Relaxed structures from a DFT study of Si on O's site in Ga2O3 (R-3c)

They can include metastable forms and reference structures, such as a clean host or a free molecule. Learned potentials proposed many of the starting structures, and made any amorphous part.

A periodic cell (Ga76O113Si, charge +2), relaxed in r2SCAN:
190
Lattice="7.4783 10.0743 4.4812 12.4638 -1.4392 -4.4812 -4.9855 11.5135 -4.4812" pbc="T T T"
O 5.706 10.187 -7.862
O 8.461 11.518 -7.872
O 8.291 8.557 -7.741
Ga 7.412 10.109 -7.132
Ga 10.039 11.691 -6.578
Ga 7.442 7.162 -6.454
Ga 4.993 11.491 -6.429
O 11.932 11.432 -5.667
O 9.179 13.267 -5.651
O 9.223 4.398 -5.581
O 6.485 5.735 -5.6
O 11.48 5.763 -5.589
O 9.151 6.895 -5.624
O 4.218 7.041 -5.619
O 6.744 8.749 -5.589
O 1.75 8.758 -5.615
O 11.782 8.754 -5.613
O 4.027 10.054 -5.606
O 6.816 11.295 -5.617
O 1.761 11.368 -5.61
O 4.274 13.049 -5.577
O 6.502 14.399 -5.603
O 11.496 14.412 -5.603
O 9.208 15.772 -5.611
Ga 9.995 8.348 -4.934
Ga 7.484 4.305 -4.762
Ga 12.474 4.324 -4.786
Ga 0.018 8.639 -4.783
Ga 4.923 8.583 -4.779
Ga 2.52 12.936 -4.777
Ga 7.485 12.958 -4.849
Ga 12.514 13 -4.778
Ga 9.967 17.304 -4.791
Si 9.696 10.565 -4.7
Ga 12.611 10.121 -4.258
Ga 12.466 1.461 -4.204
Ga 4.99 5.728 -4.188
Ga 9.959 5.669 -4.159
Ga -2.464 10.083 -4.179
Ga 2.506 10.071 -4.192
Ga 5.019 14.367 -4.18
Ga 9.972 14.413 -4.207
Ga 12.448 18.686 -4.216
Ga 7.321 9.83 -4.098
O 8.534 11.33 -3.678
O 8.469 -0.01 -3.357
O 13.219 3.038 -3.389
O 5.973 4.3 -3.359
O 3.252 5.617 -3.366
O 13.206 5.654 -3.373
O 0.766 7.325 -3.36
O 5.724 7.307 -3.361
O 10.687 7.35 -3.384
O 3.466 8.619 -3.364
O 13.449 8.655 -3.369
O 0.774 9.939 -3.38
O 10.81 10.25 -3.445
O 3.278 11.634 -3.367
O -1.698 11.668 -3.4
O 6.064 12.875 -3.384
O 1.026 12.951 -3.392
O 10.949 12.98 -3.357
O 3.294 14.249 -3.351
O -1.731 14.33 -3.406
O 13.238 14.272 -3.361
O 5.766 15.937 -3.358
O 10.723 15.967 -3.369
O 15.717 15.973 -3.378
O 8.455 17.265 -3.37
O 13.455 17.279 -3.356
O 10.721 18.578 -3.375
O 10.75 1.285 -3.339
O 8.247 2.979 -3.339
O 10.961 4.294 -3.344
O 8.231 5.587 -3.337
O -1.51 8.637 -3.337
O 5.671 9.916 -3.332
O 13.265 11.673 -3.341
O 8.235 14.181 -3.337
O 8.369 8.555 -3.193
Ga 14.947 2.967 -2.551
Ga 12.454 7.228 -2.553
Ga 0.037 11.517 -2.574
Ga 5 2.869 -2.537
Ga 9.979 2.853 -2.521
Ga 7.42 7.108 -2.464
Ga -2.485 7.166 -2.549
Ga 2.501 7.18 -2.534
Ga 4.987 11.509 -2.511
Ga 14.984 11.515 -2.517
Ga 2.513 15.82 -2.529
Ga 7.496 15.836 -2.542
Ga 12.45 15.826 -2.542
Ga 9.968 20.142 -2.548
Ga 10.063 11.639 -2.293
Ga 12.462 4.346 -1.952
Ga 0.037 8.618 -1.962
Ga 2.524 12.959 -1.953
Ga 9.962 17.263 -1.966
Ga 5.006 -0.009 -1.937
Ga 2.506 4.321 -1.938
Ga 7.495 4.28 -1.932
Ga 4.976 8.61 -1.918
Ga 9.887 8.571 -1.903
Ga 14.957 8.644 -1.949
Ga 17.46 12.934 -1.931
Ga 7.419 13.048 -1.873
Ga 12.522 12.976 -1.945
Ga 0.02 17.277 -1.941
Ga 5.001 17.269 -1.928
O 11.665 8.546 -1.178
O 6.568 11.498 -1.18
O 4.247 1.57 -1.133
O 1.519 2.875 -1.135
O 6.517 2.858 -1.118
O -0.746 4.184 -1.122
O 4.245 4.183 -1.124
O 9.226 4.159 -1.103
O 6.722 5.85 -1.098
O 1.742 5.886 -1.128
O 11.69 5.911 -1.135
O 16.7 5.895 -1.124
O 8.976 7.143 -1.063
O 4.007 7.178 -1.117
O 13.953 7.224 -1.127
O 1.762 8.498 -1.125
O 6.693 8.485 -1.065
O 16.699 8.5 -1.134
O 4.268 10.204 -1.102
O 9.25 10.214 -1.119
O 14.205 10.205 -1.114
O 1.599 11.486 -1.145
O 16.48 11.501 -1.115
O 4.274 12.819 -1.126
O 9.161 12.834 -1.105
O 14.227 12.819 -1.104
O 1.794 14.535 -1.12
O 11.702 14.51 -1.122
O 6.691 14.568 -1.102
O 4.026 15.841 -1.105
O 8.985 15.82 -1.135
O 1.746 17.14 -1.117
O 6.735 17.148 -1.112
O 4.241 18.848 -1.095
O 6.508 20.146 -1.117
O 11.524 11.57 -1.041
Ga 2.51 1.43 -0.358
Ga 4.985 5.747 -0.283
Ga 9.977 5.723 -0.269
Ga 2.535 10.054 -0.295
Ga 7.49 10.057 -0.29
Ga 12.475 10.065 -0.286
Ga 17.447 10.065 -0.305
Ga 4.968 14.401 -0.265
Ga 9.975 14.407 -0.279
Ga 2.502 18.695 -0.31
Ga 5.024 2.882 0.282
Ga 2.486 7.209 0.29
Ga 7.487 7.184 0.339
Ga 12.457 7.188 0.282
Ga 4.99 11.51 0.313
Ga 14.962 11.501 0.309
Ga 2.515 15.835 0.292
Ga 7.481 15.843 0.302
Ga 9.984 11.495 0.411
O 5.757 4.443 1.126
O 3.485 5.788 1.113
O 5.75 7.062 1.14
O 10.737 7.055 1.129
O 3.253 8.77 1.117
O 8.25 8.765 1.127
O 13.211 8.755 1.106
O 5.982 10.081 1.122
O 10.963 10.053 1.138
O 3.26 11.387 1.128
O 8.235 11.381 1.127
O 13.228 11.369 1.132
O 5.76 13.073 1.111
O 10.725 13.086 1.133
O 3.492 14.394 1.128
O 8.461 14.392 1.11
O 5.756 15.691 1.137
O 8.476 5.746 1.152
Ga 4.991 8.639 1.937
Ga 7.485 12.958 1.948
Ga 9.98 8.614 1.961
Ga 7.481 10.073 2.537
O 6.521 8.637 3.381
O 9.217 9.937 3.359
O 6.725 11.639 3.365

A periodic cell (Ga76O113Si, charge +4), relaxed in r2SCAN:
190
Lattice="7.4783 10.0743 4.4812 12.4638 -1.4392 -4.4812 -4.9855 11.5135 -4.4812" pbc="T T T"
O 5.722 10.197 -7.846
O 8.509 11.467 -7.8
O 8.551 8.668 -7.59
Ga 7.383 10.121 -7.038
Si 10.064 8.542 -6.631
Ga 7.428 7.169 -6.412
Ga 4.972 11.53 -6.418
Ga 10.022 11.559 -6.439
O 9.258 7.194 -5.706
O 11.594 8.588 -5.728
O 9.217 4.49 -5.601
O 6.504 5.753 -5.596
O 11.459 5.755 -5.62
O 4.257 7.07 -5.632
O 1.796 8.761 -5.629
O 6.798 8.808 -5.588
O 4.032 10.078 -5.602
O 6.796 11.344 -5.588
O 11.709 11.316 -5.583
O 1.746 11.371 -5.594
O 4.238 13.078 -5.586
O 9.218 13.05 -5.602
O 6.502 14.393 -5.596
O 11.465 14.357 -5.627
O 9.218 15.688 -5.604
Ga 0.098 8.64 -4.852
Ga 7.492 4.324 -4.753
Ga 12.453 4.308 -4.775
Ga 4.974 8.623 -4.777
Ga 2.497 12.944 -4.776
Ga 7.491 12.971 -4.763
Ga 12.46 12.96 -4.763
Ga 9.978 17.269 -4.799
Ga -2.516 10.075 -4.608
Ga 9.826 8.938 -4.405
Ga 12.445 1.446 -4.181
Ga 4.99 5.758 -4.187
Ga 10.011 5.796 -4.154
Ga 2.522 10.074 -4.196
Ga 4.988 14.379 -4.179
Ga 9.983 14.4 -4.182
Ga 12.455 18.708 -4.212
Ga 7.322 10.113 -4.059
Ga 12.52 10.139 -4.11
O 8.469 0.008 -3.36
O 8.247 3.028 -3.352
O 13.219 2.995 -3.359
O 5.979 4.334 -3.351
O 10.957 4.328 -3.361
O 3.248 5.631 -3.375
O 13.201 5.633 -3.377
O 8.257 5.683 -3.396
O 0.721 7.345 -3.377
O 5.739 7.341 -3.38
O 3.463 8.62 -3.365
O 13.406 8.629 -3.389
O 0.749 9.895 -3.389
O 8.272 11.611 -3.391
O 0.967 12.937 -3.356
O 5.975 12.93 -3.362
O 10.963 12.966 -3.363
O -1.742 14.183 -3.373
O 3.246 14.245 -3.36
O 8.244 14.246 -3.361
O 13.222 14.279 -3.359
O 5.745 15.956 -3.355
O 10.747 15.968 -3.378
O 15.692 16.001 -3.386
O 8.462 17.264 -3.365
O 13.511 17.315 -3.361
O 10.734 18.578 -3.383
O 10.739 1.296 -3.326
O 10.665 7.41 -3.328
O -1.754 8.785 -3.268
O 5.644 9.954 -3.332
O 3.222 11.64 -3.337
O 13.246 11.687 -3.341
O 8.363 8.73 -3.235
O 10.812 10.018 -3.235
O -1.769 11.341 -3.159
Ga -2.533 7.1 -2.551
Ga 2.479 15.806 -2.553
Ga 9.986 20.149 -2.557
Ga 4.986 2.897 -2.545
Ga 9.98 2.889 -2.526
Ga 14.945 2.867 -2.541
Ga 2.515 7.18 -2.543
Ga 7.445 7.178 -2.505
Ga 12.444 7.2 -2.537
Ga 0.102 11.481 -2.531
Ga 4.946 11.537 -2.492
Ga 14.974 11.527 -2.502
Ga 9.98 11.575 -2.473
Ga 7.489 15.825 -2.549
Ga 12.468 15.834 -2.54
Ga 5.016 0.008 -1.971
Ga 2.483 4.34 -1.963
Ga -0.033 17.243 -1.98
Ga 4.977 17.243 -1.967
Ga 9.993 17.259 -1.978
Ga 7.477 4.3 -1.936
Ga 12.466 4.324 -1.943
Ga 0.112 8.528 -1.931
Ga 4.956 8.63 -1.92
Ga 14.96 8.636 -1.93
Ga 17.444 12.949 -1.929
Ga 2.488 12.952 -1.936
Ga 7.458 12.968 -1.935
Ga 12.483 12.978 -1.922
Ga 9.974 8.622 -1.762
O 4.144 18.828 -1.193
O 6.527 20.108 -1.194
O 4.208 1.51 -1.076
O 1.474 2.924 -1.12
O 6.485 2.858 -1.123
O -0.774 4.188 -1.114
O 4.211 4.159 -1.122
O 9.212 4.178 -1.121
O 1.718 5.899 -1.138
O 6.719 5.873 -1.127
O 11.698 5.896 -1.138
O 16.714 5.876 -1.127
O 4.003 7.172 -1.118
O 8.97 7.183 -1.087
O 13.973 7.193 -1.133
O 1.783 8.496 -1.111
O 6.694 8.497 -1.105
O 11.725 8.512 -1.083
O 16.709 8.499 -1.125
O 4.222 10.206 -1.092
O 9.215 10.218 -1.076
O 14.207 10.21 -1.12
O 1.475 11.48 -1.104
O 6.491 11.517 -1.125
O 16.472 11.524 -1.101
O 11.49 11.556 -1.091
O 4.213 12.821 -1.104
O 9.199 12.838 -1.118
O 14.213 12.834 -1.098
O 1.723 14.498 -1.117
O 6.71 14.542 -1.129
O 11.708 14.539 -1.114
O 3.988 15.829 -1.11
O 8.981 15.849 -1.129
O 1.689 17.073 -1.144
O 6.689 17.188 -1.08
Ga 2.449 1.527 -0.376
Ga 2.421 18.599 -0.386
Ga 4.978 5.731 -0.31
Ga 9.97 5.728 -0.301
Ga 2.503 10.064 -0.263
Ga 7.451 10.076 -0.303
Ga 12.481 10.106 -0.3
Ga 17.44 10.079 -0.298
Ga 4.976 14.391 -0.293
Ga 9.969 14.411 -0.301
Ga 4.993 2.858 0.276
Ga 2.488 7.181 0.301
Ga 7.451 7.171 0.303
Ga 12.492 7.191 0.287
Ga 4.973 11.512 0.32
Ga 9.956 11.549 0.313
Ga 14.964 11.529 0.315
Ga 2.485 15.801 0.293
Ga 7.473 15.827 0.272
O 5.729 4.427 1.1
O 3.46 5.73 1.107
O 8.45 5.74 1.123
O 10.732 7.045 1.093
O 5.731 7.054 1.13
O 3.231 8.756 1.131
O 8.212 8.766 1.097
O 13.23 8.77 1.118
O 5.959 10.067 1.137
O 10.962 10.1 1.098
O 3.231 11.384 1.136
O 8.217 11.397 1.127
O 13.221 11.395 1.135
O 5.728 13.084 1.123
O 10.719 13.093 1.14
O 3.482 14.405 1.142
O 8.453 14.403 1.109
O 5.746 15.694 1.107
Ga 9.975 8.638 1.707
Ga 4.967 8.622 1.932
Ga 7.459 12.973 1.933
Ga 7.449 10.09 2.509
O 9.223 10.015 3.301
O 6.556 8.641 3.414
O 6.73 11.644 3.394

A periodic cell (Ga76O113Si, charge +3, atomic moments summing to 0.8 μB), relaxed in r2SCAN:
190
Lattice="7.4783 10.0743 4.4812 12.4638 -1.4392 -4.4812 -4.9855 11.5135 -4.4812" pbc="T T T"
O 8.356 11.407 -7.973
O 5.647 10.192 -7.873
O 8.258 8.526 -7.823
Ga 7.317 10.021 -7.125
Ga 9.806 11.181 -6.792
Ga 7.479 7.162 -6.441
Ga 4.973 11.523 -6.433
O 9.228 4.452 -5.583
O 6.486 5.742 -5.601
O 11.488 5.792 -5.579
O 9.199 7.017 -5.608
O 4.23 7.052 -5.603
O 1.754 8.77 -5.615
O 6.752 8.769 -5.624
O 11.737 8.845 -5.629
O 4.025 10.071 -5.608
O 6.8 11.337 -5.635
O 1.747 11.382 -5.6
O 4.255 13.074 -5.578
O 6.503 14.407 -5.604
O 11.477 14.424 -5.583
O 9.206 15.723 -5.6
O 11.713 11.581 -5.463
O 9.256 13.116 -5.476
Ga 9.917 8.648 -4.908
Ga 12.458 4.338 -4.773
Ga 0.023 8.633 -4.786
Ga 4.971 8.62 -4.777
Ga 2.499 12.954 -4.782
Ga 7.436 12.977 -4.798
Ga 12.6 13.097 -4.791
Ga 9.946 17.312 -4.799
Ga 7.508 4.339 -4.741
Si 10.108 11.669 -4.635
Ga 12.434 1.458 -4.215
Ga 4.992 5.757 -4.181
Ga 9.981 5.788 -4.174
Ga -2.488 10.014 -4.249
Ga 7.448 9.984 -4.195
Ga 2.521 10.073 -4.206
Ga 12.561 10.127 -4.198
Ga 4.988 14.385 -4.183
Ga 9.912 14.518 -4.173
Ga 12.421 18.684 -4.226
O 8.559 11.516 -3.668
O 10.695 10.304 -3.585
O -1.654 11.57 -3.489
O 10.735 12.843 -3.475
O 8.45 0.008 -3.357
O 5.966 4.324 -3.358
O 10.96 4.335 -3.356
O 3.254 5.626 -3.368
O 13.214 5.636 -3.361
O 0.764 7.331 -3.36
O 5.744 7.332 -3.375
O 10.72 7.433 -3.394
O -1.502 8.633 -3.354
O 3.49 8.636 -3.362
O 13.436 8.664 -3.372
O 0.791 9.921 -3.382
O 5.757 9.944 -3.373
O 3.26 11.643 -3.362
O 6.035 12.909 -3.371
O -1.801 14.18 -3.392
O 3.259 14.252 -3.359
O 5.74 15.949 -3.357
O 15.718 15.981 -3.362
O 8.453 17.27 -3.376
O 13.443 17.283 -3.36
O 10.706 18.578 -3.377
O 10.726 1.302 -3.345
O 8.239 3.011 -3.334
O 13.232 2.97 -3.329
O 8.246 5.632 -3.345
O 8.454 8.636 -3.297
O 13.235 11.702 -3.31
O 0.962 12.955 -3.333
O 8.203 14.246 -3.314
O 13.211 14.261 -3.346
O 10.733 15.985 -3.35
Ga 12.455 7.223 -2.555
Ga 0.058 11.463 -2.586
Ga 9.969 20.149 -2.552
Ga 14.982 2.831 -2.545
Ga 5.011 2.886 -2.525
Ga 9.976 2.889 -2.536
Ga -2.479 7.194 -2.524
Ga 2.494 7.203 -2.536
Ga 7.447 7.167 -2.511
Ga 4.997 11.496 -2.536
Ga 14.989 11.519 -2.513
Ga 2.493 15.832 -2.54
Ga 12.461 15.843 -2.524
Ga 7.468 15.867 -2.521
Ga 9.956 11.504 -2.165
Ga 12.467 4.342 -1.957
Ga 0.009 8.645 -1.951
Ga 14.945 8.651 -1.955
Ga 2.532 12.955 -1.96
Ga -0.012 17.288 -1.958
Ga 5.002 -0.023 -1.943
Ga 2.49 4.342 -1.94
Ga 7.485 4.308 -1.921
Ga 9.91 8.537 -1.913
Ga 4.978 8.618 -1.939
Ga 12.562 12.946 -1.878
Ga 17.45 12.969 -1.924
Ga 7.417 13.062 -1.868
Ga 4.986 17.264 -1.941
Ga 9.966 17.275 -1.949
O 4.247 1.563 -1.152
O 11.672 8.567 -1.181
O 6.565 11.504 -1.185
O 11.678 14.478 -1.17
O 6.504 20.117 -1.151
O 1.492 2.889 -1.15
O 6.496 2.874 -1.103
O -0.755 4.2 -1.11
O 4.216 4.17 -1.105
O 9.22 4.172 -1.109
O 1.727 5.894 -1.116
O 6.704 5.87 -1.111
O 11.688 5.915 -1.14
O 16.67 5.898 -1.133
O 8.961 7.145 -1.098
O 3.996 7.185 -1.122
O 13.943 7.225 -1.137
O 1.738 8.518 -1.125
O 6.707 8.492 -1.113
O 16.677 8.508 -1.147
O 9.229 10.143 -1.073
O 4.248 10.211 -1.129
O 14.201 10.218 -1.123
O 1.517 11.543 -1.127
O 16.473 11.522 -1.118
O 11.506 11.559 -1.056
O 4.269 12.822 -1.132
O 9.145 12.828 -1.069
O 14.252 12.839 -1.081
O 1.815 14.535 -1.123
O 6.685 14.577 -1.089
O 4.013 15.846 -1.106
O 8.986 15.833 -1.125
O 1.718 17.133 -1.109
O 6.724 17.153 -1.121
O 4.211 18.835 -1.127
Ga 2.499 1.453 -0.464
Ga 4.97 5.741 -0.291
Ga 9.969 5.731 -0.279
Ga 2.508 10.069 -0.305
Ga 7.456 10.054 -0.281
Ga 12.481 10.067 -0.28
Ga 17.423 10.073 -0.317
Ga 4.965 14.406 -0.262
Ga 9.969 14.412 -0.278
Ga 2.467 18.705 -0.31
Ga 4.964 2.865 0.307
Ga 2.488 7.19 0.295
Ga 7.46 7.178 0.311
Ga 12.452 7.19 0.282
Ga 4.974 11.523 0.293
Ga 14.96 11.523 0.318
Ga 7.475 15.849 0.314
Ga 2.539 15.859 0.304
Ga 9.973 11.512 0.492
O 5.725 4.427 1.138
O 3.461 5.737 1.119
O 8.453 5.75 1.134
O 5.723 7.064 1.126
O 10.72 7.057 1.102
O 3.233 8.771 1.107
O 8.218 8.757 1.117
O 13.211 8.76 1.102
O 5.959 10.084 1.102
O 10.959 10.056 1.135
O 3.24 11.395 1.104
O 8.214 11.383 1.134
O 13.22 11.381 1.124
O 5.737 13.085 1.108
O 10.732 13.1 1.14
O 3.479 14.406 1.133
O 8.458 14.399 1.117
O 5.747 15.707 1.146
Ga 4.967 8.646 1.924
Ga 9.959 8.609 1.922
Ga 7.456 12.972 1.936
Ga 7.455 10.074 2.538
O 9.216 9.934 3.317
O 6.695 11.651 3.343
O 6.485 8.64 3.363

A periodic cell (Ga76O113Si, charge +6), relaxed in r2SCAN:
190
Lattice="7.4783 10.0743 4.4812 12.4638 -1.4392 -4.4812 -4.9855 11.5135 -4.4812" pbc="T T T"
O 8.424 11.449 -7.932
O 8.255 8.552 -7.784
O 5.676 10.21 -7.83
Ga 7.376 10.075 -7.072
Ga 9.994 11.497 -6.898
Ga 7.446 7.198 -6.436
Ga 4.955 11.52 -6.415
O 9.214 4.49 -5.575
O 6.474 5.761 -5.597
O 11.477 5.793 -5.566
O 4.212 7.062 -5.598
O 9.186 7.096 -5.585
O 1.737 8.775 -5.621
O 6.773 8.808 -5.566
O 4.006 10.072 -5.589
O 1.718 11.385 -5.552
O 6.756 11.354 -5.575
O 4.239 13.076 -5.557
O 6.479 14.416 -5.591
O 11.394 14.387 -5.586
O 9.183 15.645 -5.587
O 9.275 10.191 -5.492
O 11.443 11.506 -5.46
O 9.216 12.748 -5.509
Ga 0.004 8.626 -4.866
Ga 12.454 4.324 -4.752
Ga 4.964 8.616 -4.771
Ga 2.495 12.971 -4.784
Ga 7.386 12.991 -4.794
Ga 12.488 13.057 -4.783
Ga 9.934 17.295 -4.786
Ga 7.489 4.361 -4.732
Ga 9.713 8.56 -4.601
Si 9.96 11.508 -4.476
Ga 12.416 1.452 -4.194
Ga 9.968 5.747 -4.162
Ga 4.989 5.769 -4.181
Ga -2.499 10.046 -4.185
Ga 2.527 10.057 -4.212
Ga 4.957 14.4 -4.161
Ga 12.42 18.708 -4.192
Ga 7.329 10.072 -4.124
Ga 9.924 14.483 -4.146
Ga 12.57 10.209 -4.01
O 10.718 10.194 -3.479
O 8.506 11.482 -3.45
O -1.768 14.325 -3.458
O 5.967 4.341 -3.361
O 3.251 5.618 -3.37
O 0.808 7.275 -3.43
O 5.726 7.35 -3.361
O 10.702 7.437 -3.394
O 3.469 8.636 -3.357
O 13.345 8.639 -3.424
O 10.672 12.78 -3.445
O 8.197 14.201 -3.366
O 10.713 15.976 -3.351
O 8.435 17.26 -3.386
O 10.694 18.577 -3.367
O 8.433 0.015 -3.341
O 10.717 1.305 -3.317
O 8.235 3.035 -3.328
O 13.218 2.963 -3.307
O 10.953 4.33 -3.344
O 13.199 5.63 -3.338
O 8.237 5.667 -3.337
O -1.498 8.653 -3.274
O 8.399 8.702 -3.256
O 0.768 9.864 -3.345
O 5.667 9.971 -3.324
O -1.611 11.525 -3.301
O 3.173 11.649 -3.308
O 13.203 11.774 -3.312
O 5.994 12.915 -3.347
O 0.96 13.04 -3.35
O 3.23 14.27 -3.34
O 13.136 14.269 -3.347
O 5.723 15.959 -3.348
O 15.687 15.994 -3.339
O 13.432 17.303 -3.337
Ga 0.162 11.503 -2.777
Ga 14.974 2.955 -2.588
Ga 9.961 20.148 -2.553
Ga 5.01 2.906 -2.543
Ga 9.961 2.887 -2.519
Ga -2.528 7.196 -2.522
Ga 2.544 7.181 -2.548
Ga 7.413 7.178 -2.475
Ga 12.444 7.205 -2.518
Ga 4.925 11.533 -2.492
Ga 14.983 11.549 -2.479
Ga 2.468 15.85 -2.521
Ga 7.453 15.848 -2.541
Ga 12.441 15.868 -2.517
Ga 0.08 8.406 -2.096
Ga 9.932 11.556 -2.036
Ga 4.994 -0.011 -1.932
Ga 7.482 4.331 -1.916
Ga 12.436 4.337 -1.942
Ga 2.48 4.366 -1.938
Ga 4.954 8.662 -1.913
Ga 14.944 8.652 -1.925
Ga 2.478 12.993 -1.949
Ga 7.379 13.038 -1.86
Ga 17.432 12.984 -1.912
Ga -0.02 17.302 -1.937
Ga 4.947 17.262 -1.922
Ga 9.951 17.271 -1.95
Ga 9.904 8.583 -1.771
Ga 12.547 12.998 -1.833
O 11.675 8.57 -1.15
O 8.955 15.821 -1.157
O 4.229 1.568 -1.117
O 1.462 2.935 -1.149
O 6.486 2.89 -1.114
O -0.78 4.209 -1.092
O 4.223 4.219 -1.122
O 9.207 4.184 -1.096
O 1.717 5.914 -1.106
O 6.701 5.891 -1.096
O 11.668 5.925 -1.134
O 16.65 5.898 -1.118
O 3.972 7.222 -1.112
O 8.944 7.162 -1.082
O 13.928 7.221 -1.13
O 1.685 8.526 -1.126
O 6.689 8.515 -1.096
O 16.668 8.522 -1.123
O 4.17 10.233 -1.099
O 14.169 10.224 -1.141
O 1.243 11.502 -1.133
O 6.502 11.514 -1.142
O 16.459 11.532 -1.101
O 4.185 12.831 -1.1
O 14.242 12.85 -1.07
O 1.711 14.516 -1.105
O 11.648 14.501 -1.145
O 6.646 14.573 -1.105
O 3.956 15.843 -1.092
O 1.691 17.138 -1.079
O 6.688 17.149 -1.114
O 4.215 18.845 -1.076
O 6.485 20.148 -1.096
O 9.211 10.167 -0.985
O 11.518 11.58 -1.029
O 9.091 12.859 -1.002
Ga 2.45 1.492 -0.574
Ga 9.947 5.736 -0.256
Ga 4.967 5.792 -0.286
Ga 2.435 10.074 -0.297
Ga 17.417 10.083 -0.284
Ga 4.921 14.416 -0.251
Ga 9.938 14.431 -0.262
Ga 2.458 18.719 -0.29
Ga 7.407 10.075 -0.234
Ga 12.478 10.083 -0.249
Ga 4.989 2.951 0.249
Ga 2.462 7.223 0.298
Ga 7.445 7.197 0.349
Ga 12.438 7.198 0.31
Ga 4.918 11.526 0.326
Ga 14.96 11.544 0.339
Ga 7.439 15.815 0.282
Ga 2.47 15.866 0.325
Ga 9.939 11.513 0.578
O 3.465 5.804 1.122
O 5.707 7.088 1.14
O 10.706 7.071 1.124
O 3.188 8.803 1.124
O 13.198 8.77 1.124
O 5.917 10.1 1.133
O 3.146 11.414 1.091
O 13.218 11.388 1.143
O 5.691 13.097 1.122
O 8.432 14.414 1.131
O 5.722 15.721 1.149
O 5.71 4.471 1.156
O 8.437 5.768 1.159
O 8.196 8.772 1.158
O 10.946 10.06 1.176
O 8.178 11.39 1.189
O 10.718 13.101 1.173
O 3.441 14.433 1.153
Ga 4.938 8.653 1.948
Ga 7.414 12.995 1.948
Ga 9.938 8.607 1.963
Ga 7.42 10.078 2.576
O 6.465 8.643 3.391
O 9.203 9.938 3.368
O 6.689 11.664 3.381
